Pd2PtCu2 (Pm)

Pd2PtCu2 was built from Ni3Cu2 (R-3m) by replacing Ni by Pd, then replacing Pd by Pt, then replacing 66.7% of the Pt by Pd in an ordered pattern.

How was it computed?
The geometry is from PBEsol (our DFT code, 420 eV cutoff) under symmetry constraints. Single-point runs followed with r2SCAN (VASP). Values from the hybrid HSE06 (our DFT code) and the machine-learned potential PET-OMat-S follow a separate relaxation.

Computing times, on virtual CPUs of a shared AMD EPYC server
Method | k-points | One run
PBEsol (our DFT code) | 12×7×3 | 2 min on 1 CPU
r2SCAN (VASP) | 12×7×3 | not given
MS1 (VASP) | 12×7×3 | not given
HISS (our DFT code) | 11×7×3 | 2 min on 8 CPUs
HSE06 (our DFT code) | 11×7×3 | 1.8 min on 8 CPUs
PET-OMat-S | n/a | under 1 s on 1 CPU
One run is the wall time to compute the 10-atom cell from scratch, at fixed geometry with those k-points, plus any analysis of its bands, orbitals and charges, which differs between methods.

HSE06 tends to make a metal's bands too wide and its moments too large, so a GGA is often nearer to measurement. The density of states is a broadened average over interpolated bands, and can be 20% or more from the value at the Fermi level itself. A review of the runs doubts the density of states from HISS (our DFT code) and HSE06 (our DFT code), as the k-mesh, or the interpolation on it, may be too coarse.

Where are the atoms?
The crystal is monoclinic (Pm). Its primitive cell in POSCAR format:
Pd2PtCu2
1.0
2.6917 0 0
0 -4.6642 0.0072
0 1.5713 -10.7627
Pd Pt Cu
4 2 4
Direct
0 0.0017 0.9993
0.5 0.0957 0.7846
0 0.5958 0.7839
0 0.4031 0.216
0.5 0.5015 0.9986
0.5 0.9035 0.2153
0 0.8032 0.4105
0.5 0.3017 0.4108
0 0.1968 0.5907
0.5 0.6968 0.5903

What is known of its stability?
At 0 K, PET-OMat-S finds no imaginary vibration in a supercell of 80 atoms. Its PBEsol energy of mixing from Pt3Cu2 and Pd3Cu2 in the R-3m structure is −7 meV/atom.

What does the calculation predict?
Formation energy (eV/atom): PBEsol gives −0.040, HSE06 gives −0.086, PET-OMat-S gives −0.054
Volume per atom (Å³): PBEsol gives 13.51, HSE06 gives 13.91, PET-OMat-S gives 14.12
Bulk modulus (GPa): PET-OMat-S gives 170
Density of states within 0.4 eV of E_F (states/eV per atom): PBEsol gives 0.87, HSE06 gives 0.59, r2SCAN gives 0.80

It has no band gap in PBEsol, and the states at the Fermi level are mainly Pd d and Pt d. It has none in HISS or HSE06 either.